Relaxed structures: Ga2Al4AsSb5

One point defect at a time was put into Ga2Al4AsSb5: Al vacancy (site 2 of 4); Ga-on-Al antisite (site 3 of 4); Sb vacancy (site 2 of 5). The perfect cell has 36 atoms. Its lattice was held, and the atoms relaxed.

A neutral Al vacancy (site 2 of 4) in Ga2Al4AsSb5 (P3m1), 36-atom cell, spin-polarized, relaxed in r2SCAN:
{"group": "P31m", "cell": {"a": 7.454, "c": 21.044}, "sites": [["Al", "1a", 0, 0, 0.6586], ["Al", "2b", "1/3", "2/3", 0.1707], ["Al", "2b", "1/3", "2/3", 0.6588], ["Al", "3c", 0, 0.3255, 0.0022], ["Al", "3c", 0, 0.3343, 0.5061], ["As", "1a", 0, 0, 0.5403], ["As", "2b", "1/3", "2/3", 0.5407], ["Ga", "3c", 0, 0.6666, 0.8302], ["Ga", "3c", 0, 0.6681, 0.3332], ["Sb", "1a", 0, 0, 0.0529], ["Sb", "2b", "1/3", "2/3", 0.0428], ["Sb", "3c", 0, 0.332, 0.8737], ["Sb", "3c", 0, 0.3332, 0.3784], ["Sb", "3c", 0, 0.6665, 0.7033], ["Sb", "3c", 0, 0.6991, 0.2074]]}

A neutral Al vacancy (site 2 of 4) in Ga2Al4AsSb5 (P3m1), 36-atom cell, spin-polarized, relaxed in PBEsol (doubtful):
{"group": "P31m", "cell": {"a": 7.433, "c": 20.966}, "sites": [["Al", "1a", 0, 0, 0.3422], ["Al", "2b", "1/3", "2/3", 0.3419], ["Al", "2b", "1/3", "2/3", 0.8284], ["Al", "3c", 0, 0.6655, 0.4948], ["Al", "3c", 0, 0.6814, 0.9968], ["As", "1a", 0, 0, 0.4608], ["As", "2b", "1/3", "2/3", 0.4602], ["Ga", "3c", 0, 0.3329, 0.6681], ["Ga", "3c", 0, 0.3337, 0.1699], ["Sb", "1a", 0, 0, 0.9386], ["Sb", "2b", "1/3", "2/3", 0.9569], ["Sb", "3c", 0, 0.293, 0.7935], ["Sb", "3c", 0, 0.3334, 0.2967], ["Sb", "3c", 0, 0.6675, 0.6225], ["Sb", "3c", 0, 0.6682, 0.1253]]}

A neutral Ga-on-Al antisite (site 3 of 4) in Ga2Al4AsSb5 (P3m1), 36-atom cell, relaxed in r2SCAN:
{"group": "P31m", "cell": {"a": 7.454, "c": 21.044}, "sites": [["Al", "1a", 0, 0, 0.9981], ["Al", "2b", "1/3", "2/3", 0.5081], ["Al", "2b", "1/3", "2/3", 0.9981], ["Al", "3c", 0, 0.6666, 0.1689], ["Al", "3c", 0, 0.667, 0.6587], ["As", "3c", 0, 0.6662, 0.5414], ["Ga", "1a", 0, 0, 0.5065], ["Ga", "3c", 0, 0.3334, 0.8283], ["Ga", "3c", 0, 0.3342, 0.3382], ["Sb", "1a", 0, 0, 0.3803], ["Sb", "1a", 0, 0, 0.8713], ["Sb", "2b", "1/3", "2/3", 0.3812], ["Sb", "2b", "1/3", "2/3", 0.8713], ["Sb", "3c", 0, 0.3333, 0.2123], ["Sb", "3c", 0, 0.3335, 0.7024], ["Sb", "3c", 0, 0.6667, 0.0419]]}

A neutral Ga-on-Al antisite (site 3 of 4) in Ga2Al4AsSb5 (P3m1), 36-atom cell, relaxed in PBEsol:
{"group": "P31m", "cell": {"a": 7.433, "c": 20.966}, "sites": [["Al", "1a", 0, 0, 0.002], ["Al", "2b", "1/3", "2/3", 0.002], ["Al", "2b", "1/3", "2/3", 0.4915], ["Al", "3c", 0, 0.333, 0.3415], ["Al", "3c", 0, 0.3334, 0.831], ["As", "3c", 0, 0.3332, 0.4592], ["Ga", "1a", 0, 0, 0.4934], ["Ga", "3c", 0, 0.6658, 0.6615], ["Ga", "3c", 0, 0.6666, 0.1718], ["Sb", "1a", 0, 0, 0.1288], ["Sb", "1a", 0, 0, 0.6196], ["Sb", "2b", "1/3", "2/3", 0.1288], ["Sb", "2b", "1/3", "2/3", 0.6186], ["Sb", "3c", 0, 0.3333, 0.958], ["Sb", "3c", 0, 0.6665, 0.2976], ["Sb", "3c", 0, 0.6667, 0.7875]]}

A neutral Sb vacancy (site 2 of 5) in Ga2Al4AsSb5 (P3m1), 36-atom cell, relaxed in r2SCAN:
35
Lattice="0 -7.4537 0 6.4551 -3.7269 0 0 0 21.0442" pbc="T T T"
Al 4.423 -7.459 0.039
Al 0.062 -0.105 0.039
Al 2.353 -3.846 0.072
Sb 0.122 -5.021 0.895
Sb 2.255 -1.327 0.895
Sb 4.49 -5.08 1.222
Al 0.178 -4.863 3.559
Al 2.146 -1.454 3.559
Al 4.831 -5.277 4.085
Sb 4.451 -9.981 4.479
Sb 2.26 -6.322 4.479
Ga 6.107 -6.014 6.581
Ga 4.138 -9.821 7.106
Ga 1.964 -6.132 7.106
Sb 1.854 -3.558 7.766
Sb 4.17 -7.32 7.948
Sb 6.27 -3.683 7.948
Al 2.001 -3.643 10.519
Al 4.23 -7.381 10.627
Al 6.353 -3.705 10.627
As 6.368 -8.653 11.333
As 2.068 -8.647 11.333
As 4.182 -4.902 11.33
Al 6.421 -8.673 13.825
Al 4.248 -4.94 13.828
Al 2.112 -1.229 13.825
Sb 4.274 -9.915 14.778
Sb 2.114 -6.202 14.778
Sb 6.419 -6.194 14.779
Ga 2.178 -6.234 17.45
Ga 0.042 -2.512 17.468
Ga 4.333 -2.501 17.45
Sb 4.334 -7.468 18.387
Sb 2.219 -3.769 18.406
Sb 0.026 -0.024 18.387

A neutral Sb vacancy (site 2 of 5) in Ga2Al4AsSb5 (P3m1), 36-atom cell, relaxed in PBEsol:
35
Lattice="0 -7.4331 0 6.4373 -3.7166 0 0 0 20.9662" pbc="T T T"
Al 4.419 -7.461 0.125
Al 2.345 -3.835 0.076
Al 0.085 -0.101 0.125
Sb 0.15 -5.003 0.983
Sb 2.259 -1.35 0.983
Sb 4.467 -5.06 1.271
Al 0.491 -4.497 3.642
Al 1.991 -1.898 3.642
Al 4.65 -5.165 4.132
Sb 4.58 -9.805 4.39
Sb 2.196 -6.502 4.39
Ga 6.066 -5.983 6.396
Ga 4.129 -9.773 6.996
Ga 1.943 -6.128 6.996
Sb 1.807 -3.524 7.659
Sb 4.156 -7.266 7.9
Sb 6.222 -3.687 7.9
Al 1.989 -3.629 10.42
Al 4.213 -7.355 10.566
Al 6.328 -3.692 10.566
As 6.351 -8.625 11.262
As 4.156 -4.88 11.267
As 2.059 -1.192 11.262
Al 6.412 -8.645 13.748
Al 2.107 -1.235 13.748
Al 4.232 -4.924 13.757
Sb 4.27 -9.883 14.73
Sb 2.108 -6.194 14.73
Sb 6.397 -6.174 14.739
Ga 4.332 -9.92 17.389
Ga 2.172 -6.23 17.389
Ga 0.034 -2.501 17.417
Sb 2.217 -3.761 18.344
Sb 4.319 -7.449 18.38
Sb 0.025 -0.021 18.38
